Crystal record: HfTaC2 (Cm)

HfTaC2 was derived from HfZrC2 (Cm; itself made from HfC by substitution) by replacing Zr by Ta.

Structure relaxed by r2SCAN in the program VASP. Relaxed separately: PBE (VASP) and the machine-learned potential PET-OMAD-S.

Computing times, on virtual CPUs of a shared server
Method | k-points | One run
r2SCAN (VASP) | 7×7×5 | not given
r2SCAN (GPAW) | 7×7×5 | 5.4 min on 8 CPUs
PBE (VASP) | 7×7×5 | not given
r2SCAN+rVV10 (VASP) | 7×7×5 | not given
PET-OMAD-S | n/a | under 1 s on 1 CPU
One run is the wall time to compute the 12-atom cell from scratch, at fixed geometry with those k-points, plus any analysis of its bands, orbitals and charges, which differs between methods.

The density of states is a broadened average over interpolated bands, and can be 20% or more from the value at the Fermi level itself. The formation energy's elemental references include diamond-cubic C.

Monoclinic, Cm (No. 8), with a = 10.168 Å, b = 4.532 Å, c = 6.431 Å, β = 108.5°
C 2a (0.8319, 0, 0.169), 2a (0.4982, 0, 0.496), 2a (0.1696, 0, 0.335), 2a (0.1704, 0, 0.835), 2a (0.8316, 0, 0.663), 2a (0.4984, 0, 0.002)
Ta 2a (0.6645, 0, 0.332), 2a (0.3332, 0, 0.168), 2a (0.3353, 0, 0.667)
Hf 2a (0.9997, 0, 0.000), 2a (0.0016, 0, 0.500), 2a (0.6658, 0, 0.833)

At 0 K, PET-OMAD-S finds no imaginary vibration at the zone centre.

Property | r2SCAN | PBE | PET-OMAD-S
Formation energy (eV/atom) | −0.988 | −0.862 | −0.902
Volume per atom (Å³) | 11.71 | 11.81 | 11.50
Bulk modulus (GPa) | n/a | n/a | 269
Density of states within 0.4 eV of E_F (states/eV per atom) | 0.24 | 0.26 | n/a

It has no band gap in r2SCAN, and the states at the Fermi level are mainly Ta d and Hf d.

A sample of this composition has been made, with a cell that fits Fm-3m (Deadmore, 1966).